Relaxed structures: CaZrN2

One point defect at a time was put into CaZrN2: N vacancy; H interstitial. The perfect cell has 28 atoms. Its lattice was held, and the atoms relaxed.

CaZrN2 (R-3m), relaxed in r2SCAN+D3(BJ)-ATM:
{"group": "R-3m", "cell": {"a": 3.303, "c": 16.736}, "sites": [["Ca", "3a", 0, 0, 0], ["N", "6c", 0, 0, 0.2384], ["Zr", "3b", 0, 0, 0.5]]}

A neutral N vacancy in CaZrN2 (R-3m), 28-atom cell, relaxed in r2SCAN:
{"group": "R3", "cell": {"a": 8.758, "c": 16.79}, "sites": [["Ca", "3a", 0, 0, 0.9985], ["Ca", "9b", 0.0465, 0.2423, 0.6655], ["Ca", "9b", 0.1428, 0.7131, 0.0008], ["N", "3a", 0, 0, 0.2383], ["N", "9b", 0.0469, 0.2367, 0.904], ["N", "9b", 0.05, 0.239, 0.428], ["N", "9b", 0.1407, 0.711, 0.2388], ["N", "9b", 0.1428, 0.7155, 0.7613], ["Zr", "3a", 0, 0, 0.499], ["Zr", "9b", 0.0407, 0.2342, 0.1657], ["Zr", "9b", 0.1323, 0.7172, 0.5036]]}

A neutral N vacancy in CaZrN2 (R-3m), 28-atom cell, relaxed in PBEsol:
{"group": "R3", "cell": {"a": 8.694, "c": 16.667}, "sites": [["Ca", "3a", 0, 0, 0.0015], ["Ca", "9b", 0.0465, 0.8097, 0.6658], ["Ca", "9b", 0.1373, 0.4239, 0.0013], ["N", "3a", 0, 0, 0.7614], ["N", "9b", 0.0444, 0.8074, 0.4276], ["N", "9b", 0.0487, 0.8092, 0.9057], ["N", "9b", 0.1435, 0.4301, 0.7624], ["N", "9b", 0.1443, 0.4272, 0.239], ["Zr", "3a", 0, 0, 0.5008], ["Zr", "9b", 0.0503, 0.7986, 0.1631], ["Zr", "9b", 0.14, 0.4322, 0.501]]}

A neutral N vacancy in CaZrN2 (R-3m), 28-atom cell, relaxed in r2SCAN+D3(BJ)-ATM:
{"group": "R3", "cell": {"a": 8.738, "c": 16.736}, "sites": [["Ca", "3a", 0, 0, 0.0015], ["Ca", "9b", 0.0465, 0.8096, 0.6659], ["Ca", "9b", 0.1377, 0.4245, 0.0011], ["N", "3a", 0, 0, 0.7616], ["N", "9b", 0.0444, 0.8075, 0.4277], ["N", "9b", 0.0488, 0.8094, 0.9055], ["N", "9b", 0.1435, 0.43, 0.7625], ["N", "9b", 0.1442, 0.4275, 0.2388], ["Zr", "3a", 0, 0, 0.5009], ["Zr", "9b", 0.0504, 0.7992, 0.1632], ["Zr", "9b", 0.1399, 0.4323, 0.501]]}

A neutral H interstitial in CaZrN2 (R-3m), 28-atom cell, relaxed in r2SCAN:
{"group": "R3", "cell": {"a": 8.758, "c": 16.79}, "sites": [["Ca", "3a", 0, 0, 0.5818], ["Ca", "9b", 0.0453, 0.2366, 0.2468], ["Ca", "9b", 0.131, 0.7161, 0.5821], ["H", "3a", 0, 0, 0.8824], ["N", "3a", 0, 0, 0.3421], ["N", "3a", 0, 0, 0.8217], ["N", "9b", 0.0458, 0.2373, 0.0078], ["N", "9b", 0.0474, 0.2379, 0.4858], ["N", "9b", 0.1435, 0.7147, 0.819], ["N", "9b", 0.1451, 0.7152, 0.3432], ["Zr", "3a", 0, 0, 0.0799], ["Zr", "9b", 0.0495, 0.2466, 0.746], ["Zr", "9b", 0.1419, 0.7109, 0.081]]}

A neutral H interstitial in CaZrN2 (R-3m), 28-atom cell, relaxed in PBEsol:
{"group": "R3", "cell": {"a": 8.694, "c": 16.667}, "sites": [["Ca", "3a", 0, 0, 0.8617], ["Ca", "9b", 0.0497, 0.7977, 0.528], ["Ca", "9b", 0.142, 0.43, 0.8633], ["H", "3a", 0, 0, 0.5593], ["N", "3a", 0, 0, 0.1016], ["N", "3a", 0, 0, 0.6214], ["N", "9b", 0.0478, 0.8101, 0.2908], ["N", "9b", 0.0485, 0.812, 0.7671], ["N", "9b", 0.1421, 0.4292, 0.1026], ["N", "9b", 0.1428, 0.4289, 0.624], ["Zr", "3a", 0, 0, 0.3637], ["Zr", "9b", 0.0449, 0.8089, 0.0292], ["Zr", "9b", 0.1368, 0.4208, 0.3639]]}

A neutral H interstitial in CaZrN2 (R-3m), 28-atom cell, relaxed in r2SCAN+D3(BJ)-ATM:
{"group": "R3", "cell": {"a": 8.738, "c": 16.736}, "sites": [["Ca", "3a", 0, 0, 0.4183], ["Ca", "9b", 0.0495, 0.7977, 0.0846], ["Ca", "9b", 0.142, 0.43, 0.4199], ["H", "3a", 0, 0, 0.1172], ["N", "3a", 0, 0, 0.178], ["N", "3a", 0, 0, 0.6581], ["N", "9b", 0.0479, 0.8101, 0.8476], ["N", "9b", 0.0486, 0.8119, 0.3236], ["N", "9b", 0.1419, 0.4293, 0.6591], ["N", "9b", 0.1429, 0.4288, 0.1807], ["Zr", "3a", 0, 0, 0.9201], ["Zr", "9b", 0.0444, 0.8086, 0.5857], ["Zr", "9b", 0.1363, 0.4202, 0.9207]]}
